Relaxed structures: SnSi4C5

In SnSi4C5, one Si atom in 16 (site 3 of 4) was replaced by P, In or Bi. All runs used one cell of 40 atoms, in which the atoms and the lattice relaxed.

SnSi4C5 (R3m), relaxed in PBEsol:
{"group": "R3m", "cell": {"a": 3.174, "c": 39.151}, "sites": [["C", "3a", 0, 0, 0.1402], ["C", "3a", 0, 0, 0.394], ["C", "3a", 0, 0, 0.5999], ["C", "3a", 0, 0, 0.8695], ["C", "3a", 0, 0, 0.9974], ["Si", "3a", 0, 0, 0.0457], ["Si", "3a", 0, 0, 0.1873], ["Si", "3a", 0, 0, 0.6483], ["Si", "3a", 0, 0, 0.9177], ["Sn", "3a", 0, 0, 0.45]]}

P substituting for Si (site 3 of 4) in SnSi4C5 (R3m), 1 in 16, spin-polarized, relaxed in PBEsol:
{"group": "R3m", "cell": {"a": 6.338, "c": 39.038}, "sites": [["C", "3a", 0, 0, 0.0026], ["C", "3a", 0, 0, 0.1305], ["C", "3a", 0, 0, 0.4009], ["C", "3a", 0, 0, 0.6064], ["C", "3a", 0, 0, 0.8576], ["C", "9b", 0.0005, 0.5002, 0.0027], ["C", "9b", 0.0009, 0.5004, 0.6059], ["C", "9b", 0.1667, 0.3335, 0.7334], ["C", "9b", 0.1671, 0.3341, 0.1931], ["C", "9b", 0.1708, 0.3416, 0.4642], ["P", "3a", 0, 0, 0.8126], ["Si", "3a", 0, 0, 0.0821], ["Si", "3a", 0, 0, 0.3517], ["Si", "3a", 0, 0, 0.9544], ["Si", "9b", 0.0005, 0.5002, 0.3515], ["Si", "9b", 0.0009, 0.5004, 0.9545], ["Si", "9b", 0.0039, 0.502, 0.813], ["Si", "9b", 0.1678, 0.3356, 0.4153], ["Sn", "3a", 0, 0, 0.5506], ["Sn", "9b", 0.0006, 0.5003, 0.55]]}

In substituting for Si (site 3 of 4) in SnSi4C5 (R3m), 1 in 16, spin-polarized, relaxed in PBEsol:
{"group": "R3m", "cell": {"a": 6.385, "c": 39.585}, "sites": [["C", "3a", 0, 0, 0.0026], ["C", "3a", 0, 0, 0.1301], ["C", "3a", 0, 0, 0.3978], ["C", "3a", 0, 0, 0.6058], ["C", "3a", 0, 0, 0.8664], ["C", "9b", 0.0011, 0.5006, 0.8594], ["C", "9b", 0.0307, 0.5154, 0.1283], ["C", "9b", 0.1668, 0.3336, 0.7332], ["C", "9b", 0.1677, 0.3353, 0.3359], ["C", "9b", 0.168, 0.336, 0.9405], ["In", "3a", 0, 0, 0.8132], ["Si", "3a", 0, 0, 0.082], ["Si", "3a", 0, 0, 0.3507], ["Si", "3a", 0, 0, 0.9547], ["Si", "9b", 0.0052, 0.5026, 0.0814], ["Si", "9b", 0.1667, 0.3334, 0.6852], ["Si", "9b", 0.167, 0.334, 0.2883], ["Si", "9b", 0.1681, 0.3361, 0.1451], ["Sn", "3a", 0, 0, 0.5498], ["Sn", "9b", 0.1701, 0.3402, 0.8851]]}

Bi substituting for Si (site 3 of 4) in SnSi4C5 (R3m), 1 in 16, relaxed in PBEsol:
{"group": "R3m", "cell": {"a": 6.415, "c": 39.445}, "sites": [["Bi", "3a", 0, 0, 0.8129], ["C", "3a", 0, 0, 0.0028], ["C", "3a", 0, 0, 0.1301], ["C", "3a", 0, 0, 0.3979], ["C", "3a", 0, 0, 0.6061], ["C", "3a", 0, 0, 0.8673], ["C", "9b", 0.0004, 0.5002, 0.8595], ["C", "9b", 0.038, 0.519, 0.1281], ["C", "9b", 0.1668, 0.3335, 0.7332], ["C", "9b", 0.1675, 0.335, 0.3361], ["C", "9b", 0.1678, 0.3355, 0.9406], ["Si", "3a", 0, 0, 0.0818], ["Si", "3a", 0, 0, 0.3502], ["Si", "3a", 0, 0, 0.9548], ["Si", "9b", 0.0055, 0.5027, 0.0802], ["Si", "9b", 0.1667, 0.3334, 0.1459], ["Si", "9b", 0.1669, 0.3338, 0.6847], ["Si", "9b", 0.1675, 0.335, 0.2883], ["Sn", "3a", 0, 0, 0.5499], ["Sn", "9b", 0.1719, 0.3438, 0.8854]]}
